Tetragonal Ca3CuSn2 from first principles

Ca3CuSn2 was modelled from Ca3AuSn2 (P4/mmm) by replacing Au by Cu.

How was it computed?
The DFT code relaxed the cell in r2SCAN, with the DFT code's soft PAW datasets, plane waves to 500 eV, Gaussian smearing of 0.1 eV. A copy was also relaxed with the hybrid HSE06.

Computing times, on virtual CPUs of a shared AMD EPYC server
Method | k-points | One run
r2SCAN | 11×11×3 | 50 s on 1 CPU
r2SCAN+SOC | 11×11×3 | 53 s on 2 CPUs
HSE06 | 9×9×3 | 45 s on 4 CPUs
One run is the wall time to compute the 6-atom cell from scratch, at fixed geometry with those k-points, plus any analysis of its bands, orbitals and charges, which differs between methods.

The plasma energy is the unscreened one, from the bands' slopes on the Fermi surface, which was sampled on a fine grid of its own, and not on the k-mesh. It is not the plasmon's energy, which is shifted by transitions between bands. Among metals that have been measured, Drude fits to optical data mostly come within 10% of such values for simple and noble metals. They are up to about 40% lower for transition metals and their compounds, and lower still for strongly correlated ones. The mean over directions is a root mean square, and can be far from the value in any one direction: here the values in the basal plane and along c differ by a factor of up to 2.3. The product ρλ of resistivity and mean free path follows from the Fermi surface alone, which was sampled on a fine grid of its own, and not on the k-mesh. It assumes one mean free path λ for all electrons, and gives neither ρ nor λ by itself. The smaller it is, the less resistivity a thin film's or wire's surfaces add. As a guide to real films it is rough: among metals that have been measured, fits to resistivity against thickness match it for some, and are larger for most, at times tenfold. The mean over directions is a harmonic one, and can be far from the value in any one direction: here the values in the basal plane and along c differ by a factor of up to 3.4. HSE06 tends to make a metal's bands too wide and its moments too large, so a GGA is often nearer to measurement.

Where are the atoms?
The crystal is tetragonal (P4/mmm). Its primitive cell in extended XYZ format, in Å:
6
Lattice="3.5522 0 0 0 3.5522 0 0 0 12.3331" pbc="T T T"
Ca 0 0 0
Ca 0 0 4.401
Ca 0 0 7.932
Sn 1.776 1.776 2.231
Sn 1.776 1.776 10.102
Cu 1.776 1.776 6.167

What does the calculation predict?
Property | Method and value
Formation energy (eV/atom) | r2SCAN gives −0.457, HSE06 gives −0.435
Volume per atom (Å³) | r2SCAN gives 25.94, HSE06 gives 26.51
Drude plasma energy (mean over directions), in eV | r2SCAN gives 5.28
Resistivity times mean free path, ρλ (mean over directions), in 10⁻¹⁶ Ω m² | r2SCAN gives 15.2

It has no band gap in r2SCAN. It has none in HSE06 either.

What is known of its stability?
At 0 K, PBEsol in a DFT program finds an imaginary vibration in a supercell of 192 atoms, which may only come from too few k-points, though HSE06 finds no imaginary vibration at the zone centre.